InB3N3Sb (Cm)

InB3N3Sb was modelled from InAl3N3P (Cm; itself made from AlN by substitution) by replacing P by Sb, then replacing Al by B.

r2SCAN: meta-GGA DFT (our DFT code), gave the structure
HSE06: hybrid DFT (our DFT code), relaxed for itself
PBEsol: plane-wave DFT (our DFT code), relaxed for itself
HSE12s: hybrid DFT (our DFT code), relaxed for itself

Computing times, on virtual CPUs of a shared AMD EPYC server
Method | k-points | One run
r2SCAN (our DFT code) | 13×6×13 | 4.4 min on 1 CPU
r2SCAN (VASP) | 13×6×13 | not given
PBEsol (our DFT code) | 13×6×13 | 2.6 min on 1 CPU
r2SCAN+D4+SOC (our DFT code) | 13×6×13 | 2 min on 4 CPUs
OFR2 (VASP) | 13×6×13 | not given
HSE06 (our DFT code) | 11×5×11 | 90 s on 8 CPUs
HSE12s (our DFT code) | 11×5×11 | 94 s on 8 CPUs
One run is the wall time to compute the 8-atom cell from scratch, at fixed geometry with those k-points, plus any analysis of its bands, orbitals and charges, which differs between methods.

An atom moved by 1.6 Å as the cell relaxed, so its bonds may not be those that it was built with. The cell's proportions changed by 48% as it relaxed. A machine-learned potential finds that this structure, once disturbed, distorts and gains at least 114 meV per atom. HSE06 tends to make a metal's bands too wide and its moments too large, so a GGA is often nearer to measurement. HSE12s tends to make a metal's bands too wide and its moments too large, so a GGA is often nearer to measurement. HSE12s is a refit of the screened hybrid HSE06, with more exact exchange of half the range. The density of states is a broadened average over interpolated bands, and can be 20% or more from the value at the Fermi level itself.

The crystal is monoclinic (Cm). Its primitive cell in extended XYZ format, in Å:
8
Lattice="0 2.5838 0 -5.5195 0 8.7859 1.9516 -1.2919 6.1359" pbc="T T T"
N 0.225 1.292 7.986
N -0.429 0 5.942
N -1.07 1.292 3.894
B -0.216 1.292 6.613
B -1.511 1.292 2.52
B -0.859 0 4.569
Sb -4.012 1.292 7.785
In -3.142 1.292 10.755

Property | r2SCAN | HSE06 | PBEsol | HSE12s
Formation energy (eV/atom) | −0.802 | −0.759 | −0.750 | n/a
Volume per atom (Å³) | 16.48 | 18.59 | 16.02 | 18.47
Density of states at E_F (states/eV per atom) | 0.17 | 0.17 | 0.19 | 0.18

It has no band gap in r2SCAN, and the states at the Fermi level are mainly In p and Sb p. It has none in HSE06 or HSE12s either. The machine-learned potential SevenNet-0 has no result, as it relaxes the parent to another structure.